Crystal record: Co8Au2Zn3 (I-43m)

The starting structure is that of Au5Zn8 (I-43m), with Zn replaced by Co, and the Au on one of its sites replaced by Zn.

Method
VASP relaxed the atoms and the lattice in PBE, with PBE PAW potentials (Co, Zn, Au), a 520 eV cutoff, Gaussian smearing of 0.1 eV and 4×4×4 k-points along the computed cell's own vectors. The spins are collinear and spin–orbit coupling is left out, so no moment has an orbital part. An atom's moment is the part within a sphere round it, so the atoms' moments needn't add up to the cell's. In a test, such moments on V to Ni lay typically 0.2 to 0.4 μB from measured ordered moments.

Computing times, on virtual CPUs of a shared Intel Xeon server
Method | k-points | Work | Runs | Total CPU time
PBE (VASP) | 4×4×4 | 1 cell of 26 atoms, relaxed | 3 | 84 min
A total includes any relaxation, mostly from another method's geometry, and further runs for band edges, spin states, other properties or references, whose cells and meshes can differ.

A machine-learned potential finds that the relaxed structure, once disturbed, distorts and gains about 10 meV per atom or more. The atoms moved far, or the cell changed much in shape, as it relaxed. So its bonds may not be those of the starting structure. The PBE formation energy is against the pure elements, each relaxed by the same method, and has no fitted corrections. In a test on known compounds, such values lay typically 0.05 eV per atom from measured enthalpies, and over 0.18 in one case of ten.

Structure
The crystal is cubic, I-43m (No. 217), with a = 8.729 Å. These and the sites are of the conventional cell, and the computed one has 26 atoms.

Element | Site | Position | Spin moment in PBE (μB)
Co | 8c | 0.1964, 0.1964, 0.1964 | 1.69
Co | 24g | 0.1746, 0.1746, 0.4919 | 1.62
Zn | 12e | 0, 0, 0.3551 | −0.04
Au | 8c | 0.1221, 0.1221, 0.8779 | −0.02

Results
Net spin moment of the 26-atom cell: PBE gives 25.31 μB
Formation energy: PBE gives 0.124 eV/atom
Volume: PBE gives 12.79 Å³ per atom

In PBE the state given has parallel spins, and no gap or one of under 0.1 eV. Its spins started with sizes of 2.5 μB on Co. The crystal was relaxed from a start with parallel spins. No other order was tried, so the true one is left open. The relaxation kept the symmetry of the atoms and their starting spins. Any distortions of under 0.02 Å were then averaged out.

As the formation energy is positive, the crystal is unstable against its elements in this method.